Crystal record: Au9InSn2 (P-6m2)

Au9InSn2 was built from Ag9InSn2 (P-6m2; itself made from Ag3Sn by substitution) by replacing Ag by Au.

Structure relaxed by PBEsol in the program VASP.

Computing times, on virtual CPUs of a shared Intel Xeon server
Method | k-points | One run
PBEsol (VASP) | 11×11×1 | 2 min on 2 CPUs
r2SCAN (VASP) | 11×11×1 | 17 min on 4 CPUs
One run is the wall time to compute the 12-atom cell from scratch, at fixed geometry with those k-points, plus any analysis of its bands, orbitals and charges, which differs between methods.

The cell's proportions changed by 60% as it relaxed. The density of states is a broadened average over interpolated bands, and can be 20% or more from the value at the Fermi level itself.

The crystal is hexagonal (P-6m2). Its primitive cell in extended XYZ format, in Å:
12
Lattice="-1.8376 -3.1829 0 3.6752 0 0 0 0 21.072" pbc="T T T"
Au 0 0 17.587
Au 0 -2.122 15.845
Au 0 -2.122 19.318
Au 0 0 3.485
Au 0 -2.122 1.754
Au 0 -2.122 5.227
Au 0 0 10.536
Au 0 -2.122 8.795
Au 0 -2.122 12.277
In 0 0 0
Sn 0 0 14.06
Sn 0 0 7.012

Property | PBEsol
Formation energy (eV/atom) | 0.051
Volume per atom (Å³) | 20.54
Density of states within 0.4 eV of E_F (states/eV per atom) | 0.32

It has no band gap in PBEsol. Local-orbital AM05 in the program SIESTA has no result, as it relaxes the crystal to another structure. The machine-learned potential PET-OMat-S has no result, as it relaxes the crystal to another structure.

In PBEsol it is unstable against its elements.